Relaxed structures: TiPdGe

One point defect at a time was put into TiPdGe: Ge-on-Ti antisite; Ti-on-Ge antisite. The perfect cell has 24 atoms. Its lattice was held, and the atoms relaxed.

TiPdGe (F-43m), relaxed in r2SCAN+D3(BJ)-ATM (our DFT code):
{"group": "F-43m", "cell": {"a": 5.899}, "sites": [["Ge", "4b", 0, 0, 0.5], ["Pd", "4d", 0.25, 0.25, 0.75], ["Ti", "4a", 0, 0, 0]]}

A neutral Ge-on-Ti antisite in TiPdGe (F-43m), 24-atom cell, relaxed in r2SCAN (our DFT code):
{"group": "F-43m", "cell": {"a": 11.834}, "sites": [["Ge", "4a", 0, 0, 0], ["Ge", "4c", 0.25, 0.25, 0.25], ["Ge", "4d", 0.25, 0.25, 0.75], ["Ge", "24f", 0, 0, 0.2536], ["Pd", "16e", 0.1242, 0.1242, 0.1242], ["Pd", "16e", 0.1258, 0.1258, 0.6258], ["Ti", "4b", 0, 0, 0.5], ["Ti", "24g", 0.0002, 0.25, 0.25]]}

A neutral Ge-on-Ti antisite in TiPdGe (F-43m), 24-atom cell, relaxed in PBEsol (our DFT code):
{"group": "F-43m", "cell": {"a": 11.768}, "sites": [["Ge", "4a", 0, 0, 0], ["Ge", "4c", 0.25, 0.25, 0.25], ["Ge", "4d", 0.25, 0.25, 0.75], ["Ge", "24f", 0, 0, 0.2537], ["Pd", "16e", 0.1242, 0.1242, 0.1242], ["Pd", "16e", 0.1258, 0.1258, 0.6258], ["Ti", "4b", 0, 0, 0.5], ["Ti", "24g", 0.0002, 0.25, 0.25]]}

A neutral Ge-on-Ti antisite in TiPdGe (F-43m), 24-atom cell, relaxed in LDA (VASP):
{"group": "F-43m", "cell": {"a": 11.691}, "sites": [["Ge", "4a", 0, 0, 0], ["Ge", "4c", 0.25, 0.25, 0.25], ["Ge", "4d", 0.25, 0.25, 0.75], ["Ge", "24f", 0, 0, 0.2538], ["Pd", "16e", 0.1244, 0.1244, 0.1244], ["Pd", "16e", 0.1258, 0.1258, 0.6258], ["Ti", "4b", 0, 0, 0.5], ["Ti", "24g", 0.0002, 0.25, 0.25]]}

A neutral Ge-on-Ti antisite in TiPdGe (F-43m), 24-atom cell, relaxed in r2SCAN+D3(BJ)-ATM (our DFT code):
{"group": "F-43m", "cell": {"a": 11.797}, "sites": [["Ge", "4a", 0, 0, 0], ["Ge", "4c", 0.25, 0.25, 0.25], ["Ge", "4d", 0.25, 0.25, 0.75], ["Ge", "24f", 0, 0, 0.2535], ["Pd", "16e", 0.1242, 0.1242, 0.1242], ["Pd", "16e", 0.1258, 0.1258, 0.6258], ["Ti", "4b", 0, 0, 0.5], ["Ti", "24g", 0.0002, 0.25, 0.25]]}

A neutral Ti-on-Ge antisite in TiPdGe (F-43m), 24-atom cell, relaxed in r2SCAN (our DFT code):
{"group": "F-43m", "cell": {"a": 11.834}, "sites": [["Ge", "4c", 0.25, 0.25, 0.25], ["Ge", "24f", 0, 0, 0.2522], ["Pd", "16e", 0.124, 0.124, 0.124], ["Pd", "16e", 0.1286, 0.1286, 0.6286], ["Ti", "4a", 0, 0, 0], ["Ti", "4b", 0, 0, 0.5], ["Ti", "4d", 0.25, 0.25, 0.75], ["Ti", "24g", 0.0055, 0.25, 0.25]]}

A neutral Ti-on-Ge antisite in TiPdGe (F-43m), 24-atom cell, relaxed in PBEsol (our DFT code):
{"group": "F-43m", "cell": {"a": 11.768}, "sites": [["Ge", "4c", 0.25, 0.25, 0.25], ["Ge", "24f", 0, 0, 0.2519], ["Pd", "16e", 0.1241, 0.1241, 0.1241], ["Pd", "16e", 0.1284, 0.1284, 0.6284], ["Ti", "4a", 0, 0, 0], ["Ti", "4b", 0, 0, 0.5], ["Ti", "4d", 0.25, 0.25, 0.75], ["Ti", "24g", 0.0053, 0.25, 0.25]]}

A neutral Ti-on-Ge antisite in TiPdGe (F-43m), 24-atom cell, relaxed in LDA (VASP):
{"group": "F-43m", "cell": {"a": 11.691}, "sites": [["Ge", "4c", 0.25, 0.25, 0.25], ["Ge", "24f", 0, 0, 0.2519], ["Pd", "16e", 0.1241, 0.1241, 0.1241], ["Pd", "16e", 0.1286, 0.1286, 0.6286], ["Ti", "4a", 0, 0, 0], ["Ti", "4b", 0, 0, 0.5], ["Ti", "4d", 0.25, 0.25, 0.75], ["Ti", "24g", 0.0052, 0.25, 0.25]]}

A neutral Ti-on-Ge antisite in TiPdGe (F-43m), 24-atom cell, relaxed in r2SCAN+D3(BJ)-ATM (our DFT code):
{"group": "F-43m", "cell": {"a": 11.797}, "sites": [["Ge", "4c", 0.25, 0.25, 0.25], ["Ge", "24f", 0, 0, 0.2522], ["Pd", "16e", 0.124, 0.124, 0.124], ["Pd", "16e", 0.1285, 0.1285, 0.6285], ["Ti", "4a", 0, 0, 0], ["Ti", "4b", 0, 0, 0.5], ["Ti", "4d", 0.25, 0.25, 0.75], ["Ti", "24g", 0.0055, 0.25, 0.25]]}
